Relaxed structures: In2Ga3PAs4

One point defect at a time was put into In2Ga3PAs4: Ga vacancy (next to 2 As and 2 P); As vacancy (site 1 of 4); As vacancy (site 3 of 4). The perfect cell has 30 atoms. Its lattice was held, and the atoms relaxed.

In2Ga3PAs4 (Cm), relaxed in r2SCAN:
{"group": "Cm", "cell": {"a": 13.619, "b": 4.091, "c": 10.041, "beta": 119.49}, "sites": [["As", "2a", 0.1072, 0.5, 0.6448], ["As", "2a", 0.1869, 0, 0.0289], ["As", "2a", 0.2924, 0.5, 0.4452], ["As", "2a", 0.4013, 0, 0.8724], ["Ga", "2a", 0.0003, 0, 0.0134], ["Ga", "2a", 0.0976, 0.5, 0.393], ["Ga", "2a", 0.199, 0, 0.7932], ["In", "2a", 0.3028, 0.5, 0.1916], ["In", "2a", 0.4027, 0, 0.6112], ["P", "2a", 0.0098, 0, 0.2562]]}

In2Ga3PAs4 (Cm), relaxed in PBEsol:
{"group": "Cm", "cell": {"a": 13.578, "b": 4.082, "c": 10.012, "beta": 119.51}, "sites": [["As", "2a", 0.107, 0.5, 0.6445], ["As", "2a", 0.1871, 0, 0.0291], ["As", "2a", 0.2925, 0.5, 0.4452], ["As", "2a", 0.4014, 0, 0.8727], ["Ga", "2a", 0.0004, 0, 0.0137], ["Ga", "2a", 0.0972, 0.5, 0.3926], ["Ga", "2a", 0.1989, 0, 0.7929], ["In", "2a", 0.3031, 0.5, 0.1916], ["In", "2a", 0.4026, 0, 0.6114], ["P", "2a", 0.0098, 0, 0.2564]]}

In2Ga3PAs4 (Cm), relaxed in r2SCAN+rVV10:
{"group": "Cm", "cell": {"a": 13.568, "b": 4.074, "c": 10.004, "beta": 119.5}, "sites": [["As", "2a", 0.1072, 0.5, 0.6446], ["As", "2a", 0.1866, 0, 0.0285], ["As", "2a", 0.2925, 0.5, 0.4452], ["As", "2a", 0.4012, 0, 0.8728], ["Ga", "2a", 0.0003, 0, 0.0135], ["Ga", "2a", 0.0976, 0.5, 0.3929], ["Ga", "2a", 0.1989, 0, 0.7929], ["In", "2a", 0.3028, 0.5, 0.1915], ["In", "2a", 0.4029, 0, 0.6117], ["P", "2a", 0.01, 0, 0.2564]]}

A neutral Ga vacancy (next to 2 As and 2 P) in In2Ga3PAs4 (Cm), 30-atom cell, relaxed in r2SCAN:
29
Lattice="-6.8095 -6.1358 -0.0034 -6.8095 6.1358 -0.0034 4.9479 0 -8.7374" pbc="T T T"
Ga -1.915 -2.073 -8.582
Ga 4.86 0 -8.62
Ga -1.915 2.073 -8.582
As 0.557 -2.035 -8.463
As -6.258 0 -8.456
As 0.557 2.035 -8.463
In -5.403 -2.04 -7.021
In -5.403 2.04 -7.021
In 1.204 0 -6.933
P -2.914 -2.076 -6.46
P -9.853 0 -6.5
P -2.914 2.076 -6.46
Ga -2.47 -4.106 -5.334
Ga -2.47 4.106 -5.334
As -0.592 0 -4.94
As -6.869 -2.031 -4.836
As -6.869 2.031 -4.836
In -6.252 -4.212 -3.494
In -6.252 4.212 -3.494
In -6.083 0 -3.36
As -3.436 0 -3.219
As -3.605 -4.103 -3.113
As -3.605 4.103 -3.113
Ga -3.084 -2 -1.83
Ga -9.875 0 -1.801
Ga -3.084 2 -1.83
As -7.512 -4.096 -1.157
As -7.512 4.096 -1.157
As -7.485 0 -1.099

A neutral Ga vacancy (next to 2 As and 2 P) in In2Ga3PAs4 (Cm), 30-atom cell, relaxed in PBEsol:
29
Lattice="-6.7889 -6.1233 -0.002 -6.7889 6.1233 -0.002 4.9348 0 -8.7118" pbc="T T T"
Ga 4.835 0 -8.591
Ga -1.895 -2.07 -8.542
Ga -1.895 2.07 -8.542
As 0.576 -2.028 -8.427
As -6.235 0 -8.42
As 0.576 2.028 -8.427
In -5.357 -2.033 -6.995
In -5.357 2.033 -6.995
In 1.175 0 -6.873
P -9.839 0 -6.469
P -2.865 -2.02 -6.401
P -2.865 2.02 -6.401
Ga -2.463 -4.091 -5.323
Ga -2.463 4.091 -5.323
As -0.773 0 -4.971
As -6.839 -2.037 -4.82
As -6.839 2.037 -4.82
In -6.251 -4.249 -3.504
In -6.251 4.249 -3.504
In -6.045 0 -3.349
As -3.385 0 -3.265
As -3.606 -4.1 -3.107
As -3.606 4.1 -3.107
Ga -3.077 -1.986 -1.838
Ga -9.836 0 -1.793
Ga -3.077 1.986 -1.838
As -7.486 -4.083 -1.154
As -7.486 4.083 -1.154
As -7.441 0 -1.091

A neutral Ga vacancy (next to 2 As and 2 P) in In2Ga3PAs4 (Cm), 30-atom cell, relaxed in r2SCAN+rVV10:
29
Lattice="-6.7838 -6.1111 -0.0032 -6.7838 6.1111 -0.0032 4.9295 0 -8.7047" pbc="T T T"
Ga 4.836 0 -8.587
Ga -1.904 -2.063 -8.544
Ga -1.904 2.063 -8.544
As 0.56 -2.027 -8.432
As -6.237 0 -8.425
As 0.56 2.027 -8.432
In -5.371 -2.029 -6.995
In -5.371 2.029 -6.995
In 1.191 0 -6.898
P -9.822 0 -6.471
P -2.887 -2.04 -6.417
P -2.887 2.04 -6.417
Ga -2.462 -4.084 -5.316
Ga -2.462 4.084 -5.316
As -0.643 0 -4.934
As -6.841 -2.025 -4.819
As -6.841 2.025 -4.819
In -6.234 -4.206 -3.483
In -6.234 4.206 -3.483
In -6.052 0 -3.345
As -3.407 0 -3.233
As -3.594 -4.088 -3.103
As -3.594 4.088 -3.103
Ga -3.074 -1.987 -1.831
Ga -9.835 0 -1.795
Ga -3.074 1.987 -1.831
As -7.485 -4.076 -1.15
As -7.485 4.076 -1.15
As -7.452 0 -1.093

A neutral As vacancy (site 1 of 4) in In2Ga3PAs4 (Cm), 30-atom cell, relaxed in r2SCAN:
29
Lattice="-6.8095 -6.1358 -0.0034 -6.8095 6.1358 -0.0034 4.9479 0 -8.7374" pbc="T T T"
Ga -1.892 -2.045 -8.647
As 0.598 -2.045 -8.475
As -6.24 0.044 -8.47
As 0.569 2.001 -8.467
In -5.487 -2.045 -7.094
In -5.472 2.067 -6.952
In 1.338 -0.021 -6.948
P -9.731 -0.034 -6.626
P -2.921 2.08 -6.623
P -2.969 -2.045 -6.532
Ga -2.364 -4.105 -5.376
Ga -2.364 0.015 -5.376
Ga -2.526 4.091 -5.32
As -6.916 -2.045 -4.88
As -0.032 -0.227 -4.68
As -6.841 2.272 -4.684
In -6.239 -4.133 -3.493
In -6.239 0.043 -3.493
As -3.575 -4.158 -3.184
As -3.575 0.067 -3.184
As -3.759 4.091 -3.087
In -6.52 4.091 -2.495
Ga -3.441 -2.045 -1.994
Ga -9.861 -0.049 -1.804
Ga -3.051 2.095 -1.801
As -7.484 -4.068 -1.177
As -7.484 -0.023 -1.177
Ga -0.009 -0.049 -0.094
Ga -6.819 2.095 -0.097

A neutral As vacancy (site 1 of 4) in In2Ga3PAs4 (Cm), 30-atom cell, relaxed in PBEsol:
29
Lattice="-6.7889 -6.1233 -0.002 -6.7889 6.1233 -0.002 4.9348 0 -8.7118" pbc="T T T"
Ga -1.873 -2.041 -8.619
As 0.615 -2.041 -8.456
As -6.226 0.049 -8.444
As 0.563 1.992 -8.442
In -5.467 -2.041 -7.078
In 1.336 -0.026 -6.92
In -5.453 2.068 -6.922
P -9.699 -0.033 -6.606
P -2.91 2.074 -6.604
P -2.957 -2.041 -6.512
Ga -2.348 -4.099 -5.366
Ga -2.348 0.017 -5.366
Ga -2.533 4.082 -5.302
As -6.899 -2.041 -4.867
As -0.02 -0.257 -4.65
As -6.809 2.299 -4.652
In -6.215 -4.13 -3.487
In -6.215 0.047 -3.487
As -3.56 -4.155 -3.183
As -3.56 0.073 -3.183
As -3.791 4.082 -3.083
In -6.548 4.082 -2.428
Ga -3.362 -2.041 -1.991
Ga -9.836 -0.055 -1.807
Ga -3.047 2.096 -1.805
As -7.46 -4.059 -1.178
As -7.46 -0.023 -1.178
Ga -0.021 -0.055 -0.094
Ga -6.81 2.096 -0.096

A neutral As vacancy (site 1 of 4) in In2Ga3PAs4 (Cm), 30-atom cell, relaxed in r2SCAN+rVV10:
29
Lattice="-6.7838 -6.1111 -0.0032 -6.7838 6.1111 -0.0032 4.9295 0 -8.7047" pbc="T T T"
Ga -1.877 -2.037 -8.612
As 0.607 -2.037 -8.448
As -6.224 0.046 -8.442
As 0.56 1.991 -8.438
In -5.466 -2.037 -7.071
In 1.331 -0.021 -6.917
In -5.453 2.058 -6.921
P -9.693 -0.035 -6.606
P -2.909 2.073 -6.602
P -2.955 -2.037 -6.506
Ga -2.352 -4.092 -5.359
Ga -2.352 0.018 -5.359
Ga -2.525 4.074 -5.298
As -6.893 -2.037 -4.863
As -0.029 -0.233 -4.654
As -6.813 2.27 -4.657
In -6.211 -4.114 -3.476
In -6.211 0.04 -3.476
As -3.555 -4.142 -3.175
As -3.555 0.068 -3.175
As -3.762 4.074 -3.076
In -6.514 4.074 -2.466
Ga -3.393 -2.037 -1.986
Ga -9.825 -0.051 -1.8
Ga -3.041 2.088 -1.796
As -7.456 -4.05 -1.17
As -7.456 -0.024 -1.17
Ga -0.019 -0.062 -0.105
Ga -6.803 2.099 -0.108

A neutral As vacancy (site 3 of 4) in In2Ga3PAs4 (Cm), 30-atom cell, relaxed in r2SCAN:
29
Lattice="-6.8095 -6.1358 -0.0034 -6.8095 6.1358 -0.0034 4.9479 0 -8.7374" pbc="T T T"
Ga 4.449 0 -8.691
Ga -1.844 -2.039 -8.575
Ga -1.844 2.039 -8.575
As 0.612 -2.231 -8.416
As 0.612 2.231 -8.416
In -5.507 -1.528 -7.216
In -5.507 1.528 -7.216
In 1.267 0 -7.073
P -3.021 -2.004 -6.513
P -9.821 0 -6.468
P -3.021 2.004 -6.513
Ga -2.477 -4.045 -5.297
Ga -2.452 0 -5.294
Ga -2.477 4.045 -5.297
As -6.874 -2.032 -4.942
As -6.874 2.032 -4.942
As -0.061 0 -4.825
In -6.13 -4.058 -3.457
In -6.13 4.058 -3.457
In -6.273 0 -3.427
As -3.623 0 -3.095
As -3.532 -4.146 -3.043
As -3.532 4.146 -3.043
Ga -3.112 -2.055 -1.806
Ga -3.112 2.055 -1.806
Ga -9.931 0 -1.523
As -7.496 -4.044 -1.163
As -7.496 4.044 -1.163
As -7.46 0 -1.083

A neutral As vacancy (site 3 of 4) in In2Ga3PAs4 (Cm), 30-atom cell, relaxed in PBEsol:
29
Lattice="-6.7889 -6.1233 -0.002 -6.7889 6.1233 -0.002 4.9348 0 -8.7118" pbc="T T T"
Ga 4.47 0 -8.661
Ga -1.836 -2.034 -8.543
Ga -1.836 2.034 -8.543
As 0.616 -2.223 -8.387
As 0.616 2.223 -8.387
In -5.493 -1.521 -7.222
In -5.493 1.521 -7.222
In 1.275 0 -7.047
P -3.025 -1.999 -6.492
P -3.025 1.999 -6.492
P -9.787 0 -6.438
Ga -2.476 -4.038 -5.277
Ga -2.451 0 -5.283
Ga -2.476 4.038 -5.277
As -6.846 -2.031 -4.946
As -6.846 2.031 -4.946
As -0.059 0 -4.806
In -6.104 -4.045 -3.444
In -6.269 0 -3.427
In -6.104 4.045 -3.444
As -3.625 0 -3.093
As -3.514 -4.149 -3.015
As -3.514 4.149 -3.015
Ga -3.103 -2.044 -1.802
Ga -3.103 2.044 -1.802
Ga -9.91 0 -1.468
As -7.47 -4.03 -1.161
As -7.47 4.03 -1.161
As -7.438 0 -1.076

A neutral As vacancy (site 3 of 4) in In2Ga3PAs4 (Cm), 30-atom cell, relaxed in r2SCAN+rVV10:
29
Lattice="-6.7838 -6.1111 -0.0032 -6.7838 6.1111 -0.0032 4.9295 0 -8.7047" pbc="T T T"
Ga 4.46 0 -8.654
Ga -1.838 -2.029 -8.541
Ga -1.838 2.029 -8.541
As 0.611 -2.221 -8.385
As 0.611 2.221 -8.385
In -5.497 -1.516 -7.205
In -5.497 1.516 -7.205
In 1.267 0 -7.044
P -3.02 -1.996 -6.488
P -3.02 1.996 -6.488
P -9.778 0 -6.44
Ga -2.47 -4.028 -5.276
Ga -2.447 0 -5.275
Ga -2.47 4.028 -5.276
As -6.846 -2.027 -4.932
As -6.846 2.027 -4.932
As -0.062 0 -4.804
In -6.101 -4.04 -3.442
In -6.258 0 -3.417
In -6.101 4.04 -3.442
As -3.614 0 -3.086
As -3.512 -4.134 -3.025
As -3.512 4.134 -3.025
Ga -3.097 -2.043 -1.8
Ga -3.097 2.043 -1.8
Ga -9.905 0 -1.498
As -7.462 -4.027 -1.157
As -7.462 4.027 -1.157
As -7.438 0 -1.077
